Relaxed structures: LiAgCl2

One point defect at a time was put into LiAgCl2: Cl vacancy; Ag vacancy; Cl interstitial. The perfect cell has 28 atoms. Its lattice was held, and the atoms relaxed.

A neutral Cl vacancy in LiAgCl2 (R-3m), 28-atom cell, spin-polarized, relaxed in PBEsol (VASP):
{"group": "R3", "cell": {"a": 9.844, "c": 18.466}, "sites": [["Ag", "3a", 0, 0, 0.9961], ["Ag", "9b", 0.0316, 0.1741, 0.6957], ["Ag", "9b", 0.1513, 0.7277, 0.993], ["Cl", "3a", 0, 0, 0.2354], ["Cl", "9b", 0.0493, 0.2313, 0.8999], ["Cl", "9b", 0.0526, 0.2399, 0.4174], ["Cl", "9b", 0.1426, 0.7208, 0.7486], ["Cl", "9b", 0.153, 0.7266, 0.2422], ["Li", "3a", 0, 0, 0.5032], ["Li", "9b", 0.0442, 0.2435, 0.1655], ["Li", "9b", 0.1265, 0.7193, 0.5073]]}

A neutral Ag vacancy in LiAgCl2 (R-3m), 28-atom cell, spin-polarized, relaxed in PBEsol (VASP):
{"group": "R-3", "cell": {"a": 9.844, "c": 18.466}, "sites": [["Ag", "18f", 0.0581, 0.2534, 0.6676], ["Cl", "6c", 0, 0, 0.2493], ["Cl", "18f", 0.0452, 0.2419, 0.9074], ["Cl", "18f", 0.0512, 0.2368, 0.4215], ["Li", "3b", 0, 0, 0.5], ["Li", "18f", 0.0428, 0.2363, 0.166]]}

A neutral Cl interstitial in LiAgCl2 (R-3m), 28-atom cell, relaxed in PBEsol (VASP):
29
Lattice="5.5808 -1.074 -6.1555 -1.8603 5.3702 -6.1555 3.7206 4.2961 6.1555" pbc="T T T"
Cl 3.71 4.1 -7.957
Ag 5.343 -0.647 -6.411
Ag 3.73 1.872 -6.277
Ag 5.102 5.343 -6.317
Ag 1.859 5.48 -6.196
Cl 6.551 7.046 -5.179
Cl 5.474 3.247 -4.651
Cl 2.008 3.311 -4.58
Cl -0.062 6.326 -4.474
Cl 3.633 0.28 -4.218
Cl 3.584 6.211 -4.241
Li 1.545 1.241 -3.281
Li 5.605 1.024 -3.14
Li 0.1 4.298 -3.123
Li 1.906 7.418 -3.099
Li 5.347 7.636 -3.075
Li 6.694 4.235 -3.017
Li 3.554 4.206 -2.94
Cl 7.539 2.284 -2.148
Cl 4.067 2.195 -1.564
Cl 1.777 5.463 -1.574
Cl 5.449 5.502 -1.574
Cl 3.694 8.652 -1.555
Cl 0.65 2.452 -1.205
Ag 6.143 2.903 -0.075
Ag 3.538 6.56 0.028
Ag 2.169 3.53 0.395
Cl 4.304 3.827 1.427
Cl 2.879 6.442 2.431
